Relaxed structures: Mg2IrZn2

Films of Mg2IrZn2 with (001) faces were cut to different thicknesses. Each has the bulk's composition, and bare surfaces. Indices refer to the conventional cell of the ordered crystal (C2/c). The in-plane lattice was held at the bulk's, and all atoms relaxed.

Mg2IrZn2 (C2/c), relaxed in PBEsol:
{"group": "C2/c", "cell": {"a": 9.669, "b": 4.827, "c": 7.032, "beta": 110.39}, "sites": [["Ir", "4e", 0, 0.1834, 0.75], ["Mg", "8f", 0.1967, 0.1359, 0.143], ["Zn", "8f", 0.0803, 0.329, 0.44]]}

The (001) surface of Mg2IrZn2 (C2/c), 6.6 Å film, relaxed in r2SCAN:
10
Lattice="4.8476 0 0 -2.4238 4.8473 0 0 0 18.8001" pbc="T T F"
Zn 3.07 0.69 6.836
Mg 1.756 3.092 6.794
Ir 0.703 0.566 7.837
Mg -0.705 2.846 8.365
Zn 3.211 0.219 9.22
Zn 1.637 2.237 9.581
Mg -1.719 4.458 10.435
Ir -0.703 1.891 10.964
Zn 1.777 1.767 11.964
Mg 0.668 4.212 12.006

The (001) surface of Mg2IrZn2 (C2/c), 6.6 Å film, relaxed in PBEsol:
10
Lattice="4.8271 0 0 -2.4136 4.8346 0 0 0 18.8001" pbc="T T F"
Zn 3.082 0.681 6.829
Mg 1.749 3.066 6.787
Ir 0.715 0.563 7.835
Mg -0.7 2.838 8.363
Zn 3.201 0.221 9.214
Zn 1.626 2.229 9.586
Mg -1.713 4.447 10.437
Ir -0.715 1.888 10.965
Zn 1.745 1.769 11.972
Mg 0.664 4.219 12.013

The (001) surface of Mg2IrZn2 (C2/c), 9.9 Å film, relaxed in r2SCAN:
15
Lattice="4.8476 0 0 -2.4238 4.8473 0 0 0 22.0956" pbc="T T F"
Zn 3.255 0.772 6.701
Mg 1.809 3.131 6.83
Ir 0.88 0.604 7.749
Mg -0.651 2.797 8.388
Zn 3.218 0.255 9.107
Zn 1.578 2.16 9.771
Mg -1.748 4.532 10.305
Ir -0.91 1.842 11.048
Mg 0.676 4.001 11.79
Zn 1.578 1.524 12.324
Zn -1.629 3.43 12.988
Mg 4.196 0.888 13.707
Ir 0.88 3.081 14.347
Mg 1.809 0.554 15.266
Zn 3.255 2.913 15.395

The (001) surface of Mg2IrZn2 (C2/c), 9.9 Å film, relaxed in PBEsol:
15
Lattice="4.8271 0 0 -2.4136 4.8346 0 0 0 22.0956" pbc="T T F"
Zn 3.243 0.762 6.706
Mg 1.803 3.11 6.826
Ir 0.869 0.598 7.759
Mg -0.647 2.797 8.386
Zn 3.211 0.259 9.109
Zn 1.565 2.15 9.778
Mg -1.74 4.508 10.311
Ir -0.902 1.838 11.048
Mg 0.673 4.002 11.784
Zn 1.565 1.526 12.318
Zn -1.616 3.416 12.987
Mg 4.18 0.878 13.71
Ir 0.869 3.077 14.337
Mg 1.803 0.565 15.269
Zn 3.243 2.914 15.389

The (001) surface of Mg2IrZn2 (C2/c), 13.2 Å film, relaxed in r2SCAN:
20
Lattice="4.8476 0 0 -2.4238 4.8473 0 0 0 25.3911" pbc="T T F"
Zn 3.032 0.777 6.771
Mg 1.656 3.15 6.854
Ir 0.67 0.621 7.817
Mg -0.805 2.84 8.377
Zn 3.109 0.226 9.141
Zn 1.481 2.167 9.786
Mg -1.821 4.513 10.386
Ir 3.901 1.852 10.978
Mg 0.61 3.964 11.83
Zn 1.623 1.52 12.306
Zn -1.623 3.394 13.086
Mg 4.238 0.949 13.561
Ir 0.947 3.062 14.413
Mg 1.821 0.4 15.005
Zn 3.367 2.747 15.605
Zn 1.739 4.687 16.25
Mg 0.805 2.073 17.015
Ir -0.67 4.292 17.574
Mg 3.191 1.763 18.537
Zn 1.816 4.136 18.62

The (001) surface of Mg2IrZn2 (C2/c), 13.2 Å film, relaxed in PBEsol:
20
Lattice="4.8271 0 0 -2.4136 4.8346 0 0 0 25.3911" pbc="T T F"
Zn 3.071 0.782 6.766
Mg 1.679 3.136 6.856
Ir 0.706 0.622 7.818
Mg -0.771 2.837 8.384
Zn 3.119 0.242 9.137
Zn 1.489 2.162 9.794
Mg -1.801 4.499 10.382
Ir 3.895 1.847 10.996
Mg 0.619 3.97 11.814
Zn 1.602 1.522 12.303
Zn -1.602 3.378 13.088
Mg 4.209 0.93 13.577
Ir 0.933 3.054 14.396
Mg 1.801 0.402 15.009
Zn 3.338 2.738 15.597
Zn 1.708 4.659 16.254
Mg 0.771 2.063 17.007
Ir -0.706 4.278 17.573
Mg 3.148 1.765 18.535
Zn 1.756 4.119 18.625
